Relaxed structures: BaSr3S4

In BaSr3S4, one S atom in 16 (next to 1 Ba and 5 Sr) was replaced by P or Te. All runs used one cell of 32 atoms, in which the atoms and the lattice relaxed.

BaSr3S4 (Cmmm), relaxed in HSE06:
{"group": "Cmmm", "cell": {"a": 8.679, "b": 12.267, "c": 4.335}, "sites": [["Ba", "2a", 0, 0, 0], ["S", "4h", 0.2407, 0.5, 0.5], ["S", "4i", 0, 0.2545, 0], ["Sr", "2b", 0, 0.5, 0], ["Sr", "4f", 0.25, 0.25, 0.5]]}

BaSr3S4 (Cmmm), relaxed in r2SCAN+D4:
{"group": "Cmmm", "cell": {"a": 8.669, "b": 12.251, "c": 4.328}, "sites": [["Ba", "2a", 0, 0, 0], ["S", "4h", 0.2403, 0.5, 0.5], ["S", "4i", 0, 0.2547, 0], ["Sr", "2b", 0, 0.5, 0], ["Sr", "4f", 0.25, 0.25, 0.5]]}

P substituting for S (next to 1 Ba and 5 Sr) in BaSr3S4 (Cmmm), 1 in 16, spin-polarized, relaxed in HSE06:
{"group": "Imm2", "cell": {"a": 8.706, "b": 17.386, "c": 12.266}, "sites": [["Ba", "2a", 0, 0, 0.9988], ["Ba", "2b", 0, 0.5, 0.9995], ["Ba", "4d", 0, 0.2503, 0.0006], ["P", "2b", 0, 0.5, 0.2517], ["S", "2a", 0, 0, 0.2542], ["S", "2a", 0, 0, 0.7452], ["S", "2b", 0, 0.5, 0.7475], ["S", "4d", 0, 0.2484, 0.2543], ["S", "4d", 0, 0.2517, 0.7454], ["S", "8e", 0.2403, 0.3753, 0.5001], ["S", "8e", 0.2406, 0.1252, 0.4995], ["Sr", "2a", 0, 0, 0.5005], ["Sr", "2b", 0, 0.5, 0.5055], ["Sr", "4d", 0, 0.2505, 0.4992], ["Sr", "8e", 0.2462, 0.1269, 0.7494], ["Sr", "8e", 0.2485, 0.1249, 0.2505]]}

P substituting for S (next to 1 Ba and 5 Sr) in BaSr3S4 (Cmmm), 1 in 16, spin-polarized, relaxed in PBEsol:
{"group": "Imm2", "cell": {"a": 8.611, "b": 17.195, "c": 12.117}, "sites": [["Ba", "2a", 0, 0, 0.9988], ["Ba", "2b", 0, 0.5, 0.0008], ["Ba", "4d", 0, 0.2503, 0.0006], ["P", "2b", 0, 0.5, 0.2517], ["S", "2a", 0, 0, 0.2543], ["S", "2a", 0, 0, 0.7451], ["S", "2b", 0, 0.5, 0.748], ["S", "4d", 0, 0.2483, 0.2544], ["S", "4d", 0, 0.2518, 0.7453], ["S", "8e", 0.2402, 0.3753, 0.5], ["S", "8e", 0.2404, 0.1252, 0.4995], ["Sr", "2a", 0, 0, 0.5005], ["Sr", "2b", 0, 0.5, 0.5042], ["Sr", "4d", 0, 0.2504, 0.4993], ["Sr", "8e", 0.2463, 0.1269, 0.7493], ["Sr", "8e", 0.2484, 0.1249, 0.2505]]}

P substituting for S (next to 1 Ba and 5 Sr) in BaSr3S4 (Cmmm), 1 in 16, spin-polarized, relaxed in r2SCAN:
{"group": "Imm2", "cell": {"a": 8.722, "b": 17.415, "c": 12.28}, "sites": [["Ba", "2a", 0, 0, 0.9989], ["Ba", "2b", 0, 0.5, 0.9999], ["Ba", "4d", 0, 0.2503, 0.0006], ["P", "2b", 0, 0.5, 0.252], ["S", "2a", 0, 0, 0.2545], ["S", "2a", 0, 0, 0.745], ["S", "2b", 0, 0.5, 0.7473], ["S", "4d", 0, 0.2483, 0.2545], ["S", "4d", 0, 0.2518, 0.7452], ["S", "8e", 0.2399, 0.3753, 0.5], ["S", "8e", 0.2402, 0.1252, 0.4996], ["Sr", "2a", 0, 0, 0.5006], ["Sr", "2b", 0, 0.5, 0.5047], ["Sr", "4d", 0, 0.2504, 0.4992], ["Sr", "8e", 0.2462, 0.127, 0.7494], ["Sr", "8e", 0.2486, 0.1249, 0.2505]]}

P substituting for S (next to 1 Ba and 5 Sr) in BaSr3S4 (Cmmm), 1 in 16, spin-polarized, relaxed in r2SCAN+D4:
{"group": "Imm2", "cell": {"a": 8.697, "b": 17.362, "c": 12.244}, "sites": [["Ba", "2a", 0, 0, 0.9988], ["Ba", "2b", 0, 0.5, 0.0001], ["Ba", "4d", 0, 0.2503, 0.0006], ["P", "2b", 0, 0.5, 0.2522], ["S", "2a", 0, 0, 0.2544], ["S", "2a", 0, 0, 0.745], ["S", "2b", 0, 0.5, 0.7473], ["S", "4d", 0, 0.2484, 0.2546], ["S", "4d", 0, 0.2518, 0.7452], ["S", "8e", 0.2399, 0.3753, 0.5], ["S", "8e", 0.2401, 0.1252, 0.4995], ["Sr", "2a", 0, 0, 0.5005], ["Sr", "2b", 0, 0.5, 0.5047], ["Sr", "4d", 0, 0.2504, 0.4992], ["Sr", "8e", 0.2462, 0.127, 0.7494], ["Sr", "8e", 0.2486, 0.1248, 0.2504]]}

Te substituting for S (next to 1 Ba and 5 Sr) in BaSr3S4 (Cmmm), 1 in 16, relaxed in HSE06:
{"group": "Imm2", "cell": {"a": 8.734, "b": 17.44, "c": 12.375}, "sites": [["Ba", "2a", 0, 0, 0.9984], ["Ba", "2b", 0, 0.5, 0.9901], ["Ba", "4d", 0, 0.2515, 0.002], ["S", "2a", 0, 0, 0.2542], ["S", "2a", 0, 0, 0.7453], ["S", "2b", 0, 0.5, 0.7454], ["S", "4d", 0, 0.2489, 0.2545], ["S", "4d", 0, 0.2537, 0.7457], ["S", "8e", 0.2389, 0.1255, 0.499], ["S", "8e", 0.243, 0.3742, 0.5015], ["Sr", "2a", 0, 0, 0.5009], ["Sr", "2b", 0, 0.5, 0.5109], ["Sr", "4d", 0, 0.2514, 0.4982], ["Sr", "8e", 0.2394, 0.1306, 0.7493], ["Sr", "8e", 0.2465, 0.1246, 0.25], ["Te", "2b", 0, 0.5, 0.2551]]}

Te substituting for S (next to 1 Ba and 5 Sr) in BaSr3S4 (Cmmm), 1 in 16, relaxed in PBEsol:
{"group": "Imm2", "cell": {"a": 8.636, "b": 17.241, "c": 12.234}, "sites": [["Ba", "2a", 0, 0, 0.9984], ["Ba", "2b", 0, 0.5, 0.9901], ["Ba", "4d", 0, 0.2515, 0.0019], ["S", "2a", 0, 0, 0.2543], ["S", "2a", 0, 0, 0.7453], ["S", "2b", 0, 0.5, 0.7453], ["S", "4d", 0, 0.249, 0.2545], ["S", "4d", 0, 0.2542, 0.7457], ["S", "8e", 0.2388, 0.1255, 0.4992], ["S", "8e", 0.2429, 0.3743, 0.5013], ["Sr", "2a", 0, 0, 0.501], ["Sr", "2b", 0, 0.5, 0.5108], ["Sr", "4d", 0, 0.2514, 0.4983], ["Sr", "8e", 0.2393, 0.1307, 0.7493], ["Sr", "8e", 0.2466, 0.1245, 0.2499], ["Te", "2b", 0, 0.5, 0.2551]]}

Te substituting for S (next to 1 Ba and 5 Sr) in BaSr3S4 (Cmmm), 1 in 16, relaxed in r2SCAN:
{"group": "Imm2", "cell": {"a": 8.75, "b": 17.469, "c": 12.396}, "sites": [["Ba", "2a", 0, 0, 0.9985], ["Ba", "2b", 0, 0.5, 0.9901], ["Ba", "4d", 0, 0.2515, 0.0019], ["S", "2a", 0, 0, 0.2544], ["S", "2a", 0, 0, 0.7451], ["S", "2b", 0, 0.5, 0.7452], ["S", "4d", 0, 0.2489, 0.2547], ["S", "4d", 0, 0.2538, 0.7455], ["S", "8e", 0.2385, 0.1255, 0.499], ["S", "8e", 0.2426, 0.3742, 0.5015], ["Sr", "2a", 0, 0, 0.5009], ["Sr", "2b", 0, 0.5, 0.5107], ["Sr", "4d", 0, 0.2514, 0.4983], ["Sr", "8e", 0.2394, 0.1306, 0.7493], ["Sr", "8e", 0.2466, 0.1246, 0.25], ["Te", "2b", 0, 0.5, 0.2551]]}

Te substituting for S (next to 1 Ba and 5 Sr) in BaSr3S4 (Cmmm), 1 in 16, relaxed in r2SCAN+D4:
{"group": "Imm2", "cell": {"a": 8.724, "b": 17.414, "c": 12.357}, "sites": [["Ba", "2a", 0, 0, 0.9985], ["Ba", "2b", 0, 0.5, 0.9901], ["Ba", "4d", 0, 0.2515, 0.0019], ["S", "2a", 0, 0, 0.2545], ["S", "2a", 0, 0, 0.7451], ["S", "2b", 0, 0.5, 0.7451], ["S", "4d", 0, 0.2489, 0.2547], ["S", "4d", 0, 0.2539, 0.7455], ["S", "8e", 0.2384, 0.1255, 0.499], ["S", "8e", 0.2425, 0.3742, 0.5015], ["Sr", "2a", 0, 0, 0.5009], ["Sr", "2b", 0, 0.5, 0.5107], ["Sr", "4d", 0, 0.2514, 0.4983], ["Sr", "8e", 0.2394, 0.1306, 0.7493], ["Sr", "8e", 0.2466, 0.1246, 0.25], ["Te", "2b", 0, 0.5, 0.2551]]}
